Crystal record: BaSrZr2H8 (P2/m)

BaSrZr2H8 was derived from SrZrH4 (R-3m; itself made from CeH2 by substitution) by replacing 50% of the Sr by Ba in an ordered pattern.

Method
PBE: plane-wave DFT (our DFT code), gave the structure
SevenNet-l3i5: machine-learned potential, relaxed for itself

Computing times, on virtual CPUs of a shared Intel Xeon (Granite Rapids) server
Method | k-points | One run
PBE (our DFT code) | 8×5×5 | 28 s on 1 CPU
revTPSS (VASP) | 8×5×5 | not given
SevenNet-l3i5 | n/a | under 1 s on 1 CPU
One run is the wall time to compute the 12-atom cell from scratch, at fixed geometry with those k-points, plus any analysis of its bands, orbitals and charges, which differs between methods.

The density of states is a broadened average over interpolated bands, and can be 20% or more from the value at the Fermi level itself.

Properties
Property | PBE | SevenNet-l3i5
Formation energy (eV/atom) | −0.404 | −0.370
Volume per atom (Å³) | 12.56 | 12.87
Bulk modulus (GPa) | 67 | 65
Density of states within 0.4 eV of E_F (states/eV per atom) | 0.27 | n/a
Shear modulus (GPa) | 36 | 23

It has no band gap in PBE.

Stability
At 0 K, PBE finds no imaginary vibration at the zone centre. Its PBE energy of mixing from SrZrH4 and BaZrH4 in the R-3m structure is +6 meV/atom.

Structure
{"space_group": "P2/m (No. 10)", "abc_angstrom": [6.372, 3.655, 6.813], "angles": [90, 108.26, 90], "sites": [["H", "2m", 0.1403, 0, 0.4194], ["H", "2n", 0.3613, 0.5, 0.5835], ["H", "2n", 0.1216, 0.5, 0.8103], ["H", "2m", 0.4114, 0, 0.1846], ["Ba", "1a", 0, 0, 0], ["Sr", "1e", 0.5, 0.5, 0], ["Zr", "1f", 0, 0.5, 0.5], ["Zr", "1g", 0.5, 0, 0.5]]}